Relaxed structures: PbSiC2

The Si and Pb atoms of PbSiC2 were arranged in different patterns on the sites that they share. All patterns used one cell of 16 atoms with 8 of these sites, and the atoms and the lattice relaxed.

PbSiC2 (P3m1), P3m1 order with 38% unlike pairs, relaxed in PBE (VASP):
{"group": "P3m1", "cell": {"a": 3.417, "c": 22.765}, "sites": [["C", "1a", 0, 0, 0.0071], ["C", "1a", 0, 0, 0.2568], ["C", "1a", 0, 0, 0.5066], ["C", "1a", 0, 0, 0.7555], ["C", "1b", "1/3", "2/3", 0.112], ["C", "1b", "1/3", "2/3", 0.6476], ["C", "1c", "2/3", "1/3", 0.3615], ["C", "1c", "2/3", "1/3", 0.8626], ["Pb", "1a", 0, 0, 0.6052], ["Pb", "1b", "1/3", "2/3", 0.2145], ["Pb", "1c", "2/3", "1/3", 0.4644], ["Pb", "1c", "2/3", "1/3", 0.9649], ["Si", "1a", 0, 0, 0.0882], ["Si", "1a", 0, 0, 0.3378], ["Si", "1a", 0, 0, 0.8385], ["Si", "1b", "1/3", "2/3", 0.729]]}

PbSiC2 (P3m1), P3m1 order with 25% unlike pairs, relaxed in PBE (VASP):
{"group": "P3m1", "cell": {"a": 3.415, "c": 22.826}, "sites": [["C", "1a", 0, 0, 0.0146], ["C", "1a", 0, 0, 0.2629], ["C", "1a", 0, 0, 0.4793], ["C", "1a", 0, 0, 0.7291], ["C", "1b", "1/3", "2/3", 0.1553], ["C", "1b", "1/3", "2/3", 0.6238], ["C", "1c", "2/3", "1/3", 0.3717], ["C", "1c", "2/3", "1/3", 0.8737], ["Pb", "1a", 0, 0, 0.1131], ["Pb", "1a", 0, 0, 0.5815], ["Pb", "1a", 0, 0, 0.8317], ["Pb", "1c", "2/3", "1/3", 0.9727], ["Si", "1a", 0, 0, 0.3457], ["Si", "1b", "1/3", "2/3", 0.2366], ["Si", "1b", "1/3", "2/3", 0.7053], ["Si", "1c", "2/3", "1/3", 0.4551]]}

PbSiC2 (P3m1), P3m1 order with 12% unlike pairs, relaxed in PBE (VASP):
{"group": "P3m1", "cell": {"a": 3.419, "c": 22.823}, "sites": [["C", "1a", 0, 0, 0.0166], ["C", "1a", 0, 0, 0.2353], ["C", "1a", 0, 0, 0.4869], ["C", "1a", 0, 0, 0.7683], ["C", "1b", "1/3", "2/3", 0.1254], ["C", "1b", "1/3", "2/3", 0.6274], ["C", "1c", "2/3", "1/3", 0.342], ["C", "1c", "2/3", "1/3", 0.909], ["Pb", "1a", 0, 0, 0.5857], ["Pb", "1a", 0, 0, 0.8669], ["Pb", "1b", "1/3", "2/3", 0.7266], ["Pb", "1c", "2/3", "1/3", 0.4449], ["Si", "1a", 0, 0, 0.0995], ["Si", "1a", 0, 0, 0.3184], ["Si", "1b", "1/3", "2/3", 0.2088], ["Si", "1c", "2/3", "1/3", 0.9904]]}
